Relaxed structures: Mo2S3Se

In Mo2S3Se, one Se atom in 4 was replaced by P or Cl. All runs used one cell of 24 atoms, in which the atoms and the lattice relaxed.

P substituting for Se in Mo2S3Se (P3m1), 1 in 4, relaxed in rev-vdW-DF2 (VASP):
{"group": "P3m1", "cell": {"a": 6.41, "c": 12.265}, "sites": [["Mo", "1a", 0, 0, 0.252], ["Mo", "1b", "1/3", "2/3", 0.7454], ["Mo", "3d", 0.33, 0.165, 0.7443], ["Mo", "3d", 0.5001, 0.0003, 0.2512], ["P", "1a", 0, 0, 0.8726], ["S", "1a", 0, 0, 0.6174], ["S", "1b", "1/3", "2/3", 0.125], ["S", "1b", "1/3", "2/3", 0.378], ["S", "3d", 0.0028, 0.5014, 0.62], ["S", "3d", 0.3315, 0.1657, 0.1246], ["S", "3d", 0.334, 0.167, 0.3784], ["Se", "3d", 0.5004, 0.0009, 0.8846]]}

Cl substituting for Se in Mo2S3Se (P3m1), 1 in 4, relaxed in rev-vdW-DF2 (VASP):
{"group": "P3m1", "cell": {"a": 6.372, "c": 12.455}, "sites": [["Cl", "1a", 0, 0, 0.8819], ["Mo", "1a", 0, 0, 0.2519], ["Mo", "1b", "1/3", "2/3", 0.7424], ["Mo", "3d", 0.0003, 0.5002, 0.252], ["Mo", "3d", 0.3272, 0.1636, 0.7431], ["S", "1a", 0, 0, 0.616], ["S", "1b", "1/3", "2/3", 0.1264], ["S", "1b", "1/3", "2/3", 0.3779], ["S", "3d", 0.3331, 0.1666, 0.1264], ["S", "3d", 0.3332, 0.1666, 0.3776], ["S", "3d", 0.5026, 0.0051, 0.6194], ["Se", "3d", 0.0013, 0.5006, 0.8826]]}
